Computed properties of LaAlBi2 (P6/mmm)

LaAlBi2 was derived from LaGaBi2 (P6/mmm) by replacing Ga by Al.

r2SCAN: meta-GGA DFT (VASP), gave the structure
PBEsol: plane-wave DFT (VASP), relaxed for itself
MACE-MPA-0: machine-learned potential, relaxed for itself
BEEF-vdW: plane-wave DFT (VASP), at the r2SCAN geometry

Computing times, on virtual CPUs of a shared Intel Xeon server
Method | k-points | One run
r2SCAN (VASP) | 3×3×8 | 6.6 min on 16 CPUs
PBEsol (VASP) | 3×3×8 | 4.2 min on 12 CPUs
BEEF-vdW (VASP) | 3×3×8 | 5.7 min on 8 CPUs
MACE-MPA-0 | n/a | under 1 s on 1 CPU
One run is the wall time to compute the 24-atom cell from scratch, at fixed geometry with those k-points, plus any analysis of its bands, orbitals and charges, which differs between methods.

In a related crystal, the density of states within 0.4 eV of E_F still moved on a denser k-mesh. BEEF-vdW is a GGA with nonlocal correlation for dispersion forces, fitted with surface chemistry in mind. The density of states is a broadened average over interpolated bands, and can be 20% or more from the value at the Fermi level itself.

Formation energy (eV/atom): r2SCAN gives −0.620, PBEsol gives −0.536, MACE-MPA-0 gives −0.497
Volume per atom (Å³): r2SCAN gives 30.02, PBEsol gives 28.98, MACE-MPA-0 gives 30.68
Bulk modulus (GPa): MACE-MPA-0 gives 48
Density of states within 0.4 eV of E_F (states/eV per atom): r2SCAN gives 0.24, PBEsol gives 0.29, BEEF-vdW gives 0.31

It has no band gap in r2SCAN. PBEsol in the program GPAW has no result, as it didn't converge within the allowed steps.

At 0 K, MACE-MPA-0 finds it unstable, with imaginary vibration at the zone centre (down to 28i cm⁻¹).

Hexagonal, P6/mmm (No. 191), with a = 13.821 Å, c = 4.356 Å
Al 6j (0, 0.1844, 0)
La 6l (0.2267, 0.4534, 0)
Bi 1b (0, 0, 1/2), 2d (1/3, 2/3, 1/2), 3f (0, 1/2, 0), 6k (0, 0.3252, 1/2)